Relaxed structures: Cu3PSe4

Biaxial strain was applied to Cu3PSe4 in the (100) plane. Positive strain is tensile. The atoms and the rest of the lattice relaxed, so that the only stress is the imposed one.

Cu3PSe4 (Pmn21), -1% biaxial strain in the (100) plane, relaxed in r2SCAN (VASP):
{"group": "Pmn2_1", "cell": {"a": 7.744, "b": 6.6, "c": 6.311}, "sites": [["Cu", "2a", 0, 0.6541, 0.0023], ["Cu", "4b", 0.2463, 0.823, 0.4921], ["P", "2a", 0, 0.3276, 0.5003], ["Se", "2a", 0, 0.3185, 0.1422], ["Se", "2a", 0, 0.6479, 0.6233], ["Se", "4b", 0.2416, 0.1655, 0.6173]]}

Cu3PSe4 (Pmn21), -1% biaxial strain in the (100) plane, relaxed in PBEsol (VASP):
{"group": "Pmn2_1", "cell": {"a": 7.705, "b": 6.557, "c": 6.272}, "sites": [["Cu", "2a", 0, 0.6542, 0.0034], ["Cu", "4b", 0.2465, 0.822, 0.4916], ["P", "2a", 0, 0.328, 0.501], ["Se", "2a", 0, 0.3184, 0.1385], ["Se", "2a", 0, 0.652, 0.6252], ["Se", "4b", 0.2445, 0.1637, 0.6176]]}

Cu3PSe4 (Pmn21), -0.5% biaxial strain in the (100) plane, relaxed in r2SCAN (VASP):
{"group": "Pmn2_1", "cell": {"a": 7.709, "b": 6.634, "c": 6.343}, "sites": [["Cu", "2a", 0, 0.6542, 0.0019], ["Cu", "4b", 0.2462, 0.8236, 0.4915], ["P", "2a", 0, 0.3274, 0.5], ["Se", "2a", 0, 0.3199, 0.143], ["Se", "2a", 0, 0.6461, 0.6237], ["Se", "4b", 0.242, 0.1647, 0.6175]]}

Cu3PSe4 (Pmn21), -0.5% biaxial strain in the (100) plane, relaxed in PBEsol (VASP):
{"group": "Pmn2_1", "cell": {"a": 7.668, "b": 6.59, "c": 6.303}, "sites": [["Cu", "2a", 0, 0.6542, 0.003], ["Cu", "4b", 0.2464, 0.8226, 0.4911], ["P", "2a", 0, 0.3279, 0.5006], ["Se", "2a", 0, 0.3199, 0.1392], ["Se", "2a", 0, 0.6502, 0.6257], ["Se", "4b", 0.2448, 0.1628, 0.618]]}

Cu3PSe4 (Pmn21), +0.5% biaxial strain in the (100) plane, relaxed in r2SCAN (VASP):
{"group": "Pmn2_1", "cell": {"a": 7.646, "b": 6.7, "c": 6.407}, "sites": [["Cu", "2a", 0, 0.654, 0.001], ["Cu", "4b", 0.2463, 0.8249, 0.4907], ["P", "2a", 0, 0.3273, 0.4996], ["Se", "2a", 0, 0.3224, 0.1445], ["Se", "2a", 0, 0.6432, 0.6242], ["Se", "4b", 0.2426, 0.1634, 0.618]]}

Cu3PSe4 (Pmn21), +0.5% biaxial strain in the (100) plane, relaxed in PBEsol (VASP):
{"group": "Pmn2_1", "cell": {"a": 7.598, "b": 6.656, "c": 6.367}, "sites": [["Cu", "2a", 0, 0.6539, 0.0023], ["Cu", "4b", 0.2461, 0.8242, 0.4901], ["P", "2a", 0, 0.328, 0.5], ["Se", "2a", 0, 0.3222, 0.1404], ["Se", "2a", 0, 0.6475, 0.6267], ["Se", "4b", 0.2454, 0.1615, 0.6186]]}

Cu3PSe4 (Pmn21), +1% biaxial strain in the (100) plane, relaxed in r2SCAN (VASP):
{"group": "Pmn2_1", "cell": {"a": 7.614, "b": 6.734, "c": 6.439}, "sites": [["Cu", "2a", 0, 0.6535, 0.0007], ["Cu", "4b", 0.2462, 0.8256, 0.4902], ["P", "2a", 0, 0.3272, 0.4994], ["Se", "2a", 0, 0.3232, 0.1454], ["Se", "2a", 0, 0.6417, 0.6246], ["Se", "4b", 0.2429, 0.1629, 0.6181]]}

Cu3PSe4 (Pmn21), +1% biaxial strain in the (100) plane, relaxed in PBEsol (VASP):
{"group": "Pmn2_1", "cell": {"a": 7.565, "b": 6.689, "c": 6.398}, "sites": [["Cu", "2a", 0, 0.6532, 0.0018], ["Cu", "4b", 0.246, 0.8252, 0.4896], ["P", "2a", 0, 0.3281, 0.4998], ["Se", "2a", 0, 0.323, 0.1411], ["Se", "2a", 0, 0.6463, 0.6271], ["Se", "4b", 0.2457, 0.1611, 0.6188]]}

Cu3PSe4 (Pmn21), +1% biaxial strain in the (100) plane, other dimensions held, relaxed in r2SCAN (VASP):
{"group": "Pmn2_1", "cell": {"a": 7.675, "b": 6.734, "c": 6.439}, "sites": [["Cu", "2a", 0, 0.6539, 0.0011], ["Cu", "4b", 0.2463, 0.825, 0.4908], ["P", "2a", 0, 0.3273, 0.4995], ["Se", "2a", 0, 0.3225, 0.1449], ["Se", "2a", 0, 0.6425, 0.624], ["Se", "4b", 0.2422, 0.1635, 0.6178]]}

Cu3PSe4 (Pmn21), +1% biaxial strain in the (100) plane, other dimensions held, relaxed in PBEsol (VASP):
{"group": "Pmn2_1", "cell": {"a": 7.632, "b": 6.689, "c": 6.398}, "sites": [["Cu", "2a", 0, 0.6537, 0.0016], ["Cu", "4b", 0.2466, 0.8249, 0.4905], ["P", "2a", 0, 0.3283, 0.4999], ["Se", "2a", 0, 0.3225, 0.1405], ["Se", "2a", 0, 0.6476, 0.6261], ["Se", "4b", 0.2451, 0.1621, 0.6187]]}
